Relaxed structures: NaLiTe2

Biaxial strain was applied to NaLiTe2 in the (0001) plane. Positive strain is tensile. Indices refer to the conventional cell of the ordered crystal (P63/mmc). The atoms and the rest of the lattice relaxed, so that the only stress is the imposed one.

NaLiTe2 (P63/mmc), unstable to distortion according to a learned potential, relaxed in PBE (SIESTA):
{"group": "P6_3/mmc", "cell": {"a": 4.847, "c": 11.318}, "sites": [["Li", "2a", 0, 0, 0], ["Na", "2c", "1/3", "2/3", 0.25], ["Te", "4f", "1/3", "2/3", 0.6191]]}

NaLiTe2 (P63/mmc), -1.5% biaxial strain in the (0001) plane, relaxed in PBEsol (VASP):
{"group": "P6_3/mmc", "cell": {"a": 4.704, "c": 11.147}, "sites": [["Li", "2a", 0, 0, 0], ["Na", "2c", "1/3", "2/3", 0.25], ["Te", "4f", "1/3", "2/3", 0.6199]]}

NaLiTe2 (P63/mmc), -1.5% biaxial strain in the (0001) plane, relaxed in PBE (SIESTA):
{"group": "P6_3/mmc", "cell": {"a": 4.774, "c": 11.384}, "sites": [["Li", "2a", 0, 0, 0], ["Na", "2c", "1/3", "2/3", 0.25], ["Te", "4f", "1/3", "2/3", 0.6192]]}

NaLiTe2 (P63/mmc), -0.75% biaxial strain in the (0001) plane, relaxed in PBEsol (VASP):
{"group": "P6_3/mmc", "cell": {"a": 4.739, "c": 11.126}, "sites": [["Li", "2a", 0, 0, 0], ["Na", "2c", "1/3", "2/3", 0.25], ["Te", "4f", "1/3", "2/3", 0.6199]]}

NaLiTe2 (P63/mmc), -0.75% biaxial strain in the (0001) plane, relaxed in PBE (SIESTA):
{"group": "P6_3/mmc", "cell": {"a": 4.811, "c": 11.35}, "sites": [["Li", "2a", 0, 0, 0], ["Na", "2c", "1/3", "2/3", 0.25], ["Te", "4f", "1/3", "2/3", 0.6192]]}

NaLiTe2 (P63/mmc), +0.75% biaxial strain in the (0001) plane, relaxed in PBEsol (VASP):
{"group": "P6_3/mmc", "cell": {"a": 4.811, "c": 11.084}, "sites": [["Li", "2a", 0, 0, 0], ["Na", "2c", "1/3", "2/3", 0.25], ["Te", "4f", "1/3", "2/3", 0.6198]]}

NaLiTe2 (P63/mmc), +0.75% biaxial strain in the (0001) plane, relaxed in PBE (SIESTA):
{"group": "P6_3/mmc", "cell": {"a": 4.883, "c": 11.299}, "sites": [["Li", "2a", 0, 0, 0], ["Na", "2c", "1/3", "2/3", 0.25], ["Te", "4f", "1/3", "2/3", 0.6191]]}

NaLiTe2 (P63/mmc), +1.5% biaxial strain in the (0001) plane, relaxed in PBEsol (VASP):
{"group": "P6_3/mmc", "cell": {"a": 4.847, "c": 11.064}, "sites": [["Li", "2a", 0, 0, 0], ["Na", "2c", "1/3", "2/3", 0.25], ["Te", "4f", "1/3", "2/3", 0.6198]]}

NaLiTe2 (P63/mmc), +1.5% biaxial strain in the (0001) plane, relaxed in PBE (SIESTA):
{"group": "P6_3/mmc", "cell": {"a": 4.92, "c": 11.288}, "sites": [["Li", "2a", 0, 0, 0], ["Na", "2c", "1/3", "2/3", 0.25], ["Te", "4f", "1/3", "2/3", 0.6193]]}

NaLiTe2 (P63/mmc), +1.5% biaxial strain in the (0001) plane, other dimensions held, relaxed in PBEsol (VASP):
{"group": "P6_3/mmc", "cell": {"a": 4.847, "c": 11.105}, "sites": [["Li", "2a", 0, 0, 0], ["Na", "2c", "1/3", "2/3", 0.25], ["Te", "4f", "1/3", "2/3", 0.6201]]}

NaLiTe2 (P63/mmc), +1.5% biaxial strain in the (0001) plane, other dimensions held, relaxed in PBE (SIESTA):
{"group": "P6_3/mmc", "cell": {"a": 4.92, "c": 11.317}, "sites": [["Li", "2a", 0, 0, 0], ["Na", "2c", "1/3", "2/3", 0.25], ["Te", "4f", "1/3", "2/3", 0.6195]]}
